Computed properties of Ni6Te3Se (R3)

Ni6Te3Se was built from Pd3Te2 (R32) by replacing 25% of the Te by Se in an ordered pattern, then replacing Pd by Ni.

We optimised the atoms and lattice with plane-wave r2SCAN, keeping the symmetry. For comparison we relaxed it with PBEsol and the machine-learned potential MACE-MPA-0.

Computing times, on virtual CPUs of a shared AMD EPYC server
Method | k-points | One run
r2SCAN | 6×6×6 | 2.2 min on 1 CPU
PBEsol | 6×6×6 | 87 s on 1 CPU
r2SCAN (second run) | 6×6×6 | 68 s on 1 CPU
MACE-MPA-0 | n/a | under 1 s on 1 CPU
PBEsol+DMFT (w2dynamics) | 6×6×6 | not given
One run is the wall time to compute the 10-atom cell from scratch, at fixed geometry with those k-points, plus any analysis of its bands, orbitals and charges, which differs between methods. DMFT's k-points and times are for primitive cells, which can have fewer atoms, and one run covers its bands and all the iterations of its loop.

The properties listed below are for a state with no moment on Ni. The density of states is a broadened average over interpolated bands, and can be 20% or more from the value at the Fermi level itself.

data_Ni6Te3Se
_symmetry_space_group_name_H-M 'R3'
_symmetry_Int_Tables_number 146
_cell_length_a 6.257
_cell_length_b 6.257
_cell_length_c 14.951
_cell_angle_alpha 90
_cell_angle_beta 90
_cell_angle_gamma 120
loop_
_atom_site_label
_atom_site_fract_x
_atom_site_fract_y
_atom_site_fract_z
Ni1 0.0771 0.6521 0.1667
Ni2 0.4293 0.3331 0.3306
Se1 0 0 0.8732
Te1 0 0 0.3685
Te2 0 0 0.6329
Te3 0 0 0.1336

Property | Method and value
Formation energy (eV/atom) | r2SCAN gives −0.187, PBEsol gives −0.214, MACE-MPA-0 gives −0.198
Volume per atom (Å³) | r2SCAN gives 16.90, PBEsol gives 16.41, MACE-MPA-0 gives 17.03
Bulk modulus (GPa) | PBEsol gives 112, MACE-MPA-0 gives 85
Density of states at E_F (states/eV per atom) | r2SCAN gives 0.37, PBEsol gives 0.37
Shear modulus (GPa) | PBEsol gives 46, MACE-MPA-0 gives 36
Debye temperature from elasticity (K) | PBEsol gives 309, MACE-MPA-0 gives 277
Highest phonon at Γ (cm⁻¹) | r2SCAN gives 265, PBEsol gives 277, MACE-MPA-0 gives 229

It has no band gap in r2SCAN, and the states at the Fermi level are mainly Ni d. Dynamical mean-field theory (PBEsol+DMFT in w2dynamics; U = 8.5 eV and J = 0.93 eV on Ni d; a static U of 3 eV on Se p and 2 eV on Te p) describes the paramagnet at 600 K. Such results depend on U and J, and some true Mott insulators stay metals. The paramagnet is a Fermi liquid. It has a mass enhancement of 1.5 and no large unscreened d moment.

At 0 K, r2SCAN finds no imaginary vibration at the zone centre.